Relaxed structures: InAl2As2P

Superlattices of InAl2As2P and InAl2As2Bi were built with (0001) interfaces. Each has n planes of P and then n of Bi, and n was varied. Indices refer to the conventional cell of the ordered crystal (P3m1). Each stands free: its atoms and lattice relaxed, so the two kinds of layer share one in-plane lattice. The two pure crystals are given unstrained, in the same structure.

In2Al4As4BiP (P3m1), 1 + 1 superlattice, relaxed in PBEsol:
{"group": "P3m1", "cell": {"a": 4.119, "c": 20.66}, "sites": [["Al", "1a", 0, 0, 0.5152], ["Al", "1a", 0, 0, 0.9915], ["Al", "1b", "1/3", "2/3", 0.1472], ["Al", "1b", "1/3", "2/3", 0.6713], ["As", "1a", 0, 0, 0.1115], ["As", "1a", 0, 0, 0.6342], ["As", "1c", "2/3", "1/3", 0.4783], ["As", "1c", "2/3", "1/3", 0.9553], ["Bi", "1b", "1/3", "2/3", 0.2806], ["In", "1c", "2/3", "1/3", 0.352], ["In", "1c", "2/3", "1/3", 0.8275], ["P", "1b", "1/3", "2/3", 0.7853]]}

In2Al4As4BiP (P3m1), 2 + 2 superlattice, unstable to distortion according to a learned potential, relaxed in r2SCAN:
{"group": "P3m1", "cell": {"a": 4.141, "c": 41.256}, "sites": [["Al", "1a", 0, 0, 0.2516], ["Al", "1a", 0, 0, 0.5125], ["Al", "1a", 0, 0, 0.7517], ["Al", "1a", 0, 0, 0.9908], ["Al", "1b", "1/3", "2/3", 0.069], ["Al", "1b", "1/3", "2/3", 0.3298], ["Al", "1b", "1/3", "2/3", 0.5908], ["Al", "1b", "1/3", "2/3", 0.83], ["As", "1a", 0, 0, 0.0508], ["As", "1a", 0, 0, 0.3116], ["As", "1a", 0, 0, 0.5721], ["As", "1a", 0, 0, 0.8114], ["As", "1c", "2/3", "1/3", 0.2334], ["As", "1c", "2/3", "1/3", 0.4941], ["As", "1c", "2/3", "1/3", 0.7334], ["As", "1c", "2/3", "1/3", 0.9726], ["Bi", "1b", "1/3", "2/3", 0.1353], ["Bi", "1b", "1/3", "2/3", 0.3961], ["In", "1c", "2/3", "1/3", 0.1697], ["In", "1c", "2/3", "1/3", 0.4305], ["In", "1c", "2/3", "1/3", 0.6693], ["In", "1c", "2/3", "1/3", 0.9084], ["P", "1b", "1/3", "2/3", 0.6479], ["P", "1b", "1/3", "2/3", 0.8872]]}

In2Al4As4BiP (P3m1), 2 + 2 superlattice, unstable to distortion according to a learned potential, relaxed in PBEsol:
{"group": "P3m1", "cell": {"a": 4.117, "c": 41.39}, "sites": [["Al", "1a", 0, 0, 0.2517], ["Al", "1a", 0, 0, 0.5136], ["Al", "1a", 0, 0, 0.7518], ["Al", "1a", 0, 0, 0.9898], ["Al", "1b", "1/3", "2/3", 0.0678], ["Al", "1b", "1/3", "2/3", 0.3295], ["Al", "1b", "1/3", "2/3", 0.5917], ["Al", "1b", "1/3", "2/3", 0.8298], ["As", "1a", 0, 0, 0.0497], ["As", "1a", 0, 0, 0.3115], ["As", "1a", 0, 0, 0.573], ["As", "1a", 0, 0, 0.8113], ["As", "1c", "2/3", "1/3", 0.2335], ["As", "1c", "2/3", "1/3", 0.4951], ["As", "1c", "2/3", "1/3", 0.7334], ["As", "1c", "2/3", "1/3", 0.9716], ["Bi", "1b", "1/3", "2/3", 0.1343], ["Bi", "1b", "1/3", "2/3", 0.3962], ["In", "1c", "2/3", "1/3", 0.1702], ["In", "1c", "2/3", "1/3", 0.432], ["In", "1c", "2/3", "1/3", 0.6698], ["In", "1c", "2/3", "1/3", 0.9078], ["P", "1b", "1/3", "2/3", 0.6485], ["P", "1b", "1/3", "2/3", 0.8867]]}
